Relaxed structures: Zn3SeTe2

Films of Zn3SeTe2 with (10-10) faces were cut to different thicknesses. Each has the bulk's composition, and bare surfaces. The in-plane lattice was held at the bulk's, and all atoms relaxed.

Zn3SeTe2 (P63mc), relaxed in HSE06 (VASP):
{"group": "P6_3mc", "cell": {"a": 4.236, "c": 20.856}, "sites": [["Se", "2b", "1/3", "2/3", 0.0412], ["Te", "2b", "1/3", "2/3", 0.3786], ["Te", "2b", "1/3", "2/3", 0.7058], ["Zn", "2b", "1/3", "2/3", 0.1598], ["Zn", "2b", "1/3", "2/3", 0.5065], ["Zn", "2b", "1/3", "2/3", 0.8331]]}

The (10-10) surface of Zn3SeTe2 (P63mc), 3.6 Å film, relaxed in HSE06 (VASP):
12
Lattice="4.2357 0 0 0 20.8557 0 0 0 14.2074" pbc="T T F"
Te 2.118 5.916 6.054
Te 2.118 12.87 6.065
Se 2.118 19.847 6.554
Zn 0 7.193 6.797
Zn 0 14.073 6.923
Zn 0 0.062 7.127
Zn 2.118 10.489 7.08
Zn 2.118 3.645 7.284
Zn 2.118 17.621 7.41
Se 0 9.419 7.653
Te 0 2.442 8.142
Te 0 16.344 8.154

The (10-10) surface of Zn3SeTe2 (P63mc), 3.6 Å film, relaxed in PBEsol (VASP):
12
Lattice="4.1859 0 0 0 20.6345 0 0 0 14.2074" pbc="T T F"
Te 2.093 5.85 6.044
Te 2.093 12.734 6.051
Se 2.093 19.635 6.534
Zn 0 7.118 6.799
Zn 0 13.927 6.923
Zn 0 0.061 7.135
Zn 2.093 10.379 7.072
Zn 2.093 3.609 7.284
Zn 2.093 17.435 7.409
Se 0 9.317 7.674
Te 0 2.417 8.156
Te 0 16.167 8.163

The (10-10) surface of Zn3SeTe2 (P63mc), 3.6 Å film, relaxed in r2SCAN (VASP):
12
Lattice="4.2131 0 0 0 20.7737 0 0 0 14.2074" pbc="T T F"
Te 2.107 5.898 6.068
Te 2.107 12.818 6.079
Se 2.107 19.769 6.557
Zn 0 7.166 6.809
Zn 0 14.016 6.933
Zn 0 0.057 7.131
Zn 2.107 10.444 7.077
Zn 2.107 3.629 7.274
Zn 2.107 17.553 7.398
Se 0 9.382 7.651
Te 0 2.431 8.128
Te 0 16.285 8.139

The (10-10) surface of Zn3SeTe2 (P63mc), 7.2 Å film, relaxed in HSE06 (VASP):
24
Lattice="4.2357 0 0 0 20.8557 0 0 0 17.8295" pbc="T T F"
Te 2.118 6.252 6.2
Te 2.118 12.872 6.197
Se 2.118 19.997 6.374
Zn 2.118 3.85 7.015
Zn 2.118 17.746 7.036
Zn 2.118 10.556 7.248
Zn 0 13.637 7.541
Zn 0 20.603 7.504
Zn 0 6.909 7.61
Te 0 2.499 7.673
Te 0 16.398 7.666
Se 0 9.458 7.894
Se 0 19.886 9.935
Te 0 5.97 10.163
Te 0 12.927 10.157
Zn 0 17.336 10.219
Zn 0 3.209 10.289
Zn 0 10.175 10.325
Zn 2.118 0.128 10.582
Zn 2.118 7.319 10.794
Zn 2.118 14.278 10.814
Se 2.118 9.569 11.455
Te 2.118 2.444 11.632
Te 2.118 16.68 11.629

The (10-10) surface of Zn3SeTe2 (P63mc), 7.2 Å film, relaxed in PBEsol (VASP):
24
Lattice="4.1859 0 0 0 20.6345 0 0 0 17.8295" pbc="T T F"
Te 2.093 6.199 6.224
Te 2.093 12.752 6.229
Se 2.093 19.798 6.398
Zn 2.093 3.826 7.059
Zn 2.093 17.569 7.077
Zn 2.093 10.456 7.278
Zn 0 6.818 7.647
Zn 0 13.484 7.591
Zn 0 20.373 7.553
Te 0 2.458 7.672
Te 0 16.207 7.673
Se 0 9.342 7.885
Se 0 19.659 9.944
Zn 0 3.167 10.239
Te 0 5.89 10.156
Te 0 12.775 10.158
Zn 0 17.135 10.182
Zn 0 10.056 10.277
Zn 2.093 0.139 10.552
Zn 2.093 7.252 10.752
Zn 2.093 14.143 10.771
Se 2.093 9.481 11.432
Te 2.093 2.435 11.6
Te 2.093 16.517 11.606

The (10-10) surface of Zn3SeTe2 (P63mc), 7.2 Å film, relaxed in r2SCAN (VASP):
24
Lattice="4.2131 0 0 0 20.7737 0 0 0 17.8295" pbc="T T F"
Te 2.107 6.238 6.224
Te 2.107 12.818 6.23
Se 2.107 19.927 6.393
Zn 2.107 3.848 7.031
Zn 2.107 17.691 7.056
Zn 2.107 10.508 7.269
Zn 0 20.523 7.53
Zn 0 6.869 7.645
Zn 0 13.575 7.579
Te 0 16.328 7.647
Te 0 2.487 7.653
Se 0 9.409 7.89
Se 0 19.796 9.939
Te 0 5.941 10.183
Te 0 12.874 10.177
Zn 0 17.256 10.185
Zn 0 3.189 10.251
Zn 0 10.136 10.299
Zn 2.107 0.122 10.561
Zn 2.107 7.304 10.773
Zn 2.107 14.235 10.799
Se 2.107 9.541 11.436
Te 2.107 2.431 11.6
Te 2.107 16.625 11.606

The (10-10) surface of Zn3SeTe2 (P63mc), 10.9 Å film, relaxed in HSE06 (VASP):
36
Lattice="4.2357 0 0 0 20.8557 0 0 0 21.4516" pbc="T T F"
Te 2.118 6.302 6.113
Te 2.118 12.899 6.151
Se 2.118 20.057 6.497
Zn 2.118 3.904 6.934
Zn 2.118 17.782 7.028
Zn 2.118 10.596 7.222
Zn 0 6.961 7.527
Zn 0 13.643 7.515
Te 0 2.54 7.584
Te 0 16.409 7.61
Zn 0 20.63 7.65
Se 0 9.491 7.88
Zn 0 3.423 10.112
Te 0 6.079 10.06
Te 0 12.903 10.096
Zn 0 17.409 10.113
Se 0 19.903 10.062
Zn 0 10.234 10.284
Zn 2.118 20.662 11.168
Zn 2.118 6.981 11.338
Zn 2.118 13.85 11.34
Te 2.118 2.475 11.356
Se 2.118 9.476 11.39
Te 2.118 16.506 11.391
Se 2.118 19.918 13.571
Te 2.118 5.981 13.842
Zn 2.118 10.202 13.801
Zn 2.118 3.215 13.937
Te 2.118 12.968 13.868
Zn 2.118 17.389 13.925
Zn 0 0.168 14.229
Zn 0 7.354 14.423
Zn 0 14.332 14.518
Se 0 9.629 14.955
Te 0 2.471 15.301
Te 0 16.73 15.339

The (10-10) surface of Zn3SeTe2 (P63mc), 10.9 Å film, relaxed in PBEsol (VASP):
36
Lattice="4.1859 0 0 0 20.6345 0 0 0 21.4516" pbc="T T F"
Te 2.093 6.244 6.167
Te 2.093 12.776 6.195
Se 2.093 19.858 6.541
Zn 2.093 3.876 7.015
Zn 2.093 17.607 7.11
Zn 2.093 10.501 7.285
Te 0 2.499 7.62
Zn 0 6.873 7.587
Zn 0 13.494 7.567
Te 0 16.219 7.643
Zn 0 20.41 7.709
Se 0 9.378 7.908
Zn 0 3.385 10.11
Te 0 6.009 10.077
Te 0 12.763 10.107
Zn 0 17.221 10.106
Se 0 19.687 10.079
Zn 0 10.125 10.277
Zn 2.093 20.442 11.175
Te 2.093 2.445 11.344
Zn 2.093 6.903 11.345
Zn 2.093 13.702 11.341
Se 2.093 9.37 11.372
Te 2.093 16.326 11.374
Se 2.093 19.695 13.544
Zn 2.093 10.093 13.743
Te 2.093 5.901 13.809
Te 2.093 12.816 13.831
Zn 2.093 3.177 13.885
Zn 2.093 17.191 13.865
Zn 0 0.183 14.167
Zn 0 7.289 14.341
Zn 0 14.193 14.436
Se 0 9.541 14.911
Te 0 2.459 15.257
Te 0 16.561 15.284

The (10-10) surface of Zn3SeTe2 (P63mc), 10.9 Å film, relaxed in r2SCAN (VASP):
36
Lattice="4.2131 0 0 0 20.7737 0 0 0 21.4516" pbc="T T F"
Te 2.107 6.284 6.138
Te 2.107 12.847 6.179
Se 2.107 19.972 6.525
Zn 2.107 3.898 6.961
Zn 2.107 17.711 7.069
Zn 2.107 10.561 7.259
Zn 0 13.581 7.545
Te 0 2.526 7.577
Zn 0 6.936 7.553
Te 0 16.334 7.617
Zn 0 20.551 7.675
Se 0 9.452 7.894
Zn 0 3.412 10.091
Te 0 6.055 10.067
Te 0 12.854 10.114
Zn 0 17.338 10.104
Se 0 19.822 10.069
Zn 0 10.199 10.28
Zn 2.107 20.586 11.172
Te 2.107 2.467 11.337
Zn 2.107 6.951 11.347
Se 2.107 9.436 11.382
Zn 2.107 13.799 11.36
Te 2.107 16.442 11.384
Se 2.107 19.839 13.558
Te 2.107 5.947 13.835
Zn 2.107 10.165 13.776
Zn 2.107 3.194 13.907
Te 2.107 12.913 13.875
Zn 2.107 17.323 13.899
Zn 0 0.174 14.193
Zn 0 7.324 14.383
Zn 0 14.284 14.491
Se 0 9.585 14.926
Te 0 2.46 15.273
Te 0 16.671 15.313
